Crystal record: Ru2Ir2CuAl3 (R-3m)

The starting structure is that of RuAl (Pm-3m), with 1/2 of the Ru replaced by Ir and 1/4 of the Al replaced by Cu in one ordered arrangement.

Method
Our DFT code relaxed the cell in r2SCAN, with our DFT code's soft PAW datasets, plane waves to 500 eV, Gaussian smearing of 0.1 eV. That geometry also served for the hybrid HSE06 (our DFT code). A copy was also relaxed with PBEsol (our DFT code) and the machine-learned potential PET-OMAD-S.

Computing times, on virtual CPUs of a shared AMD EPYC server
Method | k-points | One run
r2SCAN (our DFT code) | 10×10×10 | 87 s on 1 CPU
r2SCAN (VASP) | 10×10×10 | not given
PBEsol (our DFT code) | 10×10×10 | 60 s on 1 CPU
v2-sregTM (VASP) | 10×10×10 | not given
HSE06 (our DFT code) | 10×10×10 | 47 s on 16 CPUs
PET-OMAD-S | n/a | under 1 s on 1 CPU
PBEsol+DMFT (w2dynamics) | 10×10×10 | not given
One run is the wall time to compute the 8-atom cell from scratch, at fixed geometry with those k-points, plus any analysis of its bands, orbitals and charges, which differs between methods. DMFT's k-points and times are for primitive cells, which can have fewer atoms, and one run covers its bands and all the iterations of its loop.

HSE06 tends to make a metal's bands too wide and its moments too large, so a GGA is often nearer to measurement. The density of states is a broadened average over interpolated bands, and can be 20% or more from the value at the Fermi level itself.

Structure
Trigonal, R-3m (No. 166, hexagonal axes), with a = 4.210 Å, c = 20.588 Å
Al 3a (0, 0, 0), 6c (0, 0, 0.2486)
Cu 3b (0, 0, 1/2)
Ru 6c (0, 0, 0.1253)
Ir 6c (0, 0, 0.3745)

Properties
Property | r2SCAN | HSE06 | PBEsol | PET-OMAD-S
Formation energy (eV/atom) | −0.608 | n/a | −0.527 | −0.502
Volume per atom (Å³) | 13.17 | n/a | 13.08 | 13.09
Bulk modulus (GPa) | n/a | n/a | 239 | 220
Density of states at E_F (states/eV per atom) | 0.63 | 0.44 | 0.67 | n/a
Shear modulus (GPa) | n/a | n/a | 123 | 103
Debye temperature from elasticity (K) | n/a | n/a | 458 | 421
Highest phonon at Γ (cm⁻¹) | n/a | n/a | 349 | 349

It has no band gap in r2SCAN. It has none in HSE06 either. Dynamical mean-field theory (PBEsol+DMFT in w2dynamics; U = 9.4 eV and J = 0.98 eV on Cu d; U = 4.7 eV and J = 0.62 eV on Ru d) describes the paramagnet at 600 K. Such results depend on U and J. The paramagnet is a Fermi liquid. It has a mass enhancement of 1.2 and no large unscreened d moment.

Stability
At 0 K, PBEsol finds no imaginary vibration at the zone centre.